Relaxed structures: Sn2Ta2O7

Biaxial strain was applied to Sn2Ta2O7 in the (001) plane. Positive strain is tensile. Indices refer to the conventional cell of the ordered crystal (C2/m). The atoms and the rest of the lattice relaxed, so that the only stress is the imposed one.

Sn2Ta2O7 (C2/m), +1% biaxial strain in the (001) plane, relaxed in r2SCAN (VASP):
{"group": "C2/m", "cell": {"a": 8.227, "b": 6.957, "c": 5.436, "beta": 93.28}, "sites": [["O", "2c", 0, 0, 0.5], ["O", "4i", 0.1107, 0.5, 0.2029], ["O", "8j", 0.1971, 0.3054, 0.6999], ["Sn", "4g", 0, 0.2586, 0], ["Ta", "4i", 0.2381, 0, 0.5135]]}

Sn2Ta2O7 (C2/m), +1% biaxial strain in the (001) plane, relaxed in PBEsol (VASP):
{"group": "C2/m", "cell": {"a": 8.287, "b": 6.788, "c": 5.415, "beta": 93.17}, "sites": [["O", "2c", 0, 0, 0.5], ["O", "4i", 0.1061, 0.5, 0.2076], ["O", "8j", 0.1997, 0.3009, 0.7032], ["Sn", "4g", 0, 0.2531, 0], ["Ta", "4i", 0.2369, 0, 0.519]]}

Sn2Ta2O7 (C2/m), +2% biaxial strain in the (001) plane, relaxed in r2SCAN (VASP):
{"group": "C2/m", "cell": {"a": 8.308, "b": 7.026, "c": 5.385, "beta": 93.5}, "sites": [["O", "2c", 0, 0, 0.5], ["O", "4i", 0.1108, 0.5, 0.2049], ["O", "8j", 0.1983, 0.3068, 0.7019], ["Sn", "4g", 0, 0.2606, 0], ["Ta", "4i", 0.2372, 0, 0.5104]]}

Sn2Ta2O7 (C2/m), +2% biaxial strain in the (001) plane, relaxed in PBEsol (VASP):
{"group": "C2/m", "cell": {"a": 8.369, "b": 6.855, "c": 5.361, "beta": 93.4}, "sites": [["O", "2c", 0, 0, 0.5], ["O", "4i", 0.1068, 0.5, 0.2092], ["O", "8j", 0.2005, 0.3022, 0.7049], ["Sn", "4g", 0, 0.2549, 0], ["Ta", "4i", 0.2361, 0, 0.5155]]}

Sn2Ta2O7 (C2/m), +3% biaxial strain in the (001) plane, relaxed in r2SCAN (VASP):
{"group": "C2/m", "cell": {"a": 8.39, "b": 7.095, "c": 5.336, "beta": 93.68}, "sites": [["O", "2c", 0, 0, 0.5], ["O", "4i", 0.1112, 0.5, 0.2066], ["O", "8j", 0.1994, 0.3083, 0.7037], ["Sn", "4g", 0, 0.2627, 0], ["Ta", "4i", 0.2363, 0, 0.5075]]}

Sn2Ta2O7 (C2/m), +3% biaxial strain in the (001) plane, relaxed in PBEsol (VASP):
{"group": "C2/m", "cell": {"a": 8.451, "b": 6.923, "c": 5.311, "beta": 93.62}, "sites": [["O", "2c", 0, 0, 0.5], ["O", "4i", 0.1078, 0.5, 0.2104], ["O", "8j", 0.2012, 0.3037, 0.7064], ["Sn", "4g", 0, 0.2569, 0], ["Ta", "4i", 0.2353, 0, 0.5124]]}

Sn2Ta2O7 (C2/m), +3% biaxial strain in the (001) plane, other dimensions held, relaxed in r2SCAN (VASP):
{"group": "C2/m", "cell": {"a": 8.39, "b": 7.095, "c": 5.491, "beta": 93.12}, "sites": [["O", "2c", 0, 0, 0.5], ["O", "4i", 0.1148, 0.5, 0.2043], ["O", "8j", 0.1972, 0.3096, 0.6968], ["Sn", "4g", 0, 0.2657, 0], ["Ta", "4i", 0.2367, 0, 0.5108]]}

Sn2Ta2O7 (C2/m), +3% biaxial strain in the (001) plane, other dimensions held, relaxed in PBEsol (VASP):
{"group": "C2/m", "cell": {"a": 8.451, "b": 6.923, "c": 5.473, "beta": 93.0}, "sites": [["O", "2c", 0, 0, 0.5], ["O", "4i", 0.1128, 0.5, 0.2065], ["O", "8j", 0.1982, 0.3051, 0.6984], ["Sn", "4g", 0, 0.2601, 0], ["Ta", "4i", 0.2353, 0, 0.5161]]}
